Relaxed structures: CoNiAs

Films of CoNiAs with (110) faces were cut to different thicknesses. Each has the bulk's composition, and bare surfaces. The in-plane lattice was held at the bulk's, and all atoms relaxed.

The (110) surface of CoNiAs (F-43m), 3.8 Å film, relaxed in r2SCAN:
6
Lattice="5.3669 0 0 0 3.795 0 0 0 14.8905" pbc="T T F"
As 4.015 0 6.371
Ni 5.327 1.897 6.649
Co 2.733 1.897 6.688
Co 0.05 0 8.202
Ni 2.644 0 8.242
As 1.332 1.897 8.52

The (110) surface of CoNiAs (F-43m), 3.8 Å film, relaxed in PBEsol:
6
Lattice="5.3471 0 0 0 3.781 0 0 0 14.8905" pbc="T T F"
As 3.998 0 6.362
Ni 5.313 1.89 6.646
Co 2.72 1.89 6.693
Co 0.046 0 8.198
Ni 2.64 0 8.245
As 1.325 1.89 8.528

The (110) surface of CoNiAs (F-43m), 3.8 Å film, relaxed in r2SCAN+rVV10:
6
Lattice="5.3506 0 0 0 3.7834 0 0 0 14.8905" pbc="T T F"
As 4.001 0 6.365
Ni 5.318 1.892 6.646
Co 2.72 1.892 6.69
Co 0.044 0 8.201
Ni 2.642 0 8.245
As 1.326 1.892 8.525

The (110) surface of CoNiAs (F-43m), 5.7 Å film, relaxed in r2SCAN:
9
Lattice="5.3669 0 0 0 3.795 0 0 0 16.7811" pbc="T T F"
As 4.01 0 6.426
Co 2.782 1.897 6.668
Ni 5.272 1.897 6.658
Ni 2.713 0 8.391
Co 5.356 0 8.391
As 1.345 1.897 8.391
Co 2.782 1.897 10.113
Ni 5.272 1.897 10.124
As 4.01 0 10.355

The (110) surface of CoNiAs (F-43m), 5.7 Å film, relaxed in PBEsol:
9
Lattice="5.3471 0 0 0 3.781 0 0 0 16.7811" pbc="T T F"
As 3.996 0 6.427
Co 2.77 1.89 6.676
Ni 5.26 1.89 6.652
Ni 2.702 0 8.391
Co 5.331 0 8.391
As 1.334 1.89 8.391
Co 2.77 1.89 10.105
Ni 5.26 1.89 10.129
As 3.996 0 10.354

The (110) surface of CoNiAs (F-43m), 5.7 Å film, relaxed in r2SCAN+rVV10:
9
Lattice="5.3506 0 0 0 3.7834 0 0 0 16.7811" pbc="T T F"
As 3.998 0 6.424
Co 2.767 1.892 6.663
Ni 5.262 1.892 6.655
Ni 2.709 0 8.391
Co 5.338 0 8.391
As 1.341 1.892 8.391
Co 2.767 1.892 10.118
Ni 5.262 1.892 10.126
As 3.998 0 10.357

The (110) surface of CoNiAs (F-43m), 7.6 Å film, relaxed in r2SCAN:
12
Lattice="5.3669 0 0 0 3.795 0 0 0 18.6716" pbc="T T F"
As 4.003 0 6.378
Co 2.753 1.897 6.64
Ni 5.266 1.897 6.656
Co 0.003 0 8.358
Ni 2.718 0 8.382
As 1.358 1.897 8.406
As 4.041 0 10.266
Ni 0.035 1.897 10.289
Co 2.686 1.897 10.314
Co 0.07 0 12.032
Ni 2.582 0 12.016
As 1.319 1.897 12.294

The (110) surface of CoNiAs (F-43m), 7.6 Å film, relaxed in PBEsol:
12
Lattice="5.3471 0 0 0 3.781 0 0 0 18.6716" pbc="T T F"
As 3.989 0 6.388
Co 2.738 1.89 6.644
Ni 5.257 1.89 6.654
Co 0 0 8.359
Ni 2.706 0 8.384
As 1.351 1.89 8.413
As 4.025 0 10.259
Ni 0.032 1.89 10.287
Co 2.674 1.89 10.313
Co 0.064 0 12.027
Ni 2.584 0 12.017
As 1.315 1.89 12.284

The (110) surface of CoNiAs (F-43m), 7.6 Å film, relaxed in r2SCAN+rVV10:
12
Lattice="5.3506 0 0 0 3.7834 0 0 0 18.6716" pbc="T T F"
As 3.991 0 6.378
Co 2.739 1.892 6.641
Ni 5.257 1.892 6.656
Co 0.002 0 8.357
Ni 2.711 0 8.382
As 1.354 1.892 8.411
As 4.029 0 10.26
Ni 0.036 1.892 10.289
Co 2.677 1.892 10.314
Co 0.063 0 12.031
Ni 2.581 0 12.016
As 1.315 1.892 12.293

The (110) surface of CoNiAs (F-43m), 9.5 Å film, relaxed in r2SCAN:
15
Lattice="5.3669 0 0 0 3.795 0 0 0 20.5621" pbc="T T F"
As 3.999 0 6.379
Co 2.768 1.897 6.658
Ni 5.253 1.897 6.664
Ni 2.711 0 8.387
Co 5.361 0 8.364
As 1.349 1.897 8.391
As 4.044 0 10.281
Ni 0.017 1.897 10.281
Co 2.701 1.897 10.281
Ni 2.711 0 12.175
Co 5.361 0 12.198
As 1.349 1.897 12.171
Co 2.768 1.897 13.904
Ni 5.253 1.897 13.898
As 3.999 0 14.183

The (110) surface of CoNiAs (F-43m), 9.5 Å film, relaxed in PBEsol:
15
Lattice="5.3471 0 0 0 3.781 0 0 0 20.5621" pbc="T T F"
As 3.986 0 6.392
Co 2.752 1.89 6.667
Ni 5.246 1.89 6.663
Ni 2.7 0 8.392
Co 5.338 0 8.368
As 1.342 1.89 8.402
As 4.028 0 10.281
Ni 0.013 1.89 10.281
Co 2.69 1.89 10.281
Ni 2.7 0 12.17
Co 5.338 0 12.194
As 1.342 1.89 12.16
Co 2.752 1.89 13.896
Ni 5.246 1.89 13.899
As 3.986 0 14.171

The (110) surface of CoNiAs (F-43m), 9.5 Å film, relaxed in r2SCAN+rVV10:
15
Lattice="5.3506 0 0 0 3.7834 0 0 0 20.5621" pbc="T T F"
As 3.987 0 6.383
Co 2.753 1.892 6.661
Ni 5.243 1.892 6.666
Ni 2.704 0 8.391
Co 5.344 0 8.368
As 1.345 1.892 8.397
As 4.032 0 10.281
Ni 0.016 1.892 10.281
Co 2.693 1.892 10.281
Ni 2.704 0 12.172
Co 5.344 0 12.194
As 1.345 1.892 12.165
Co 2.753 1.892 13.901
Ni 5.243 1.892 13.897
As 3.987 0 14.179
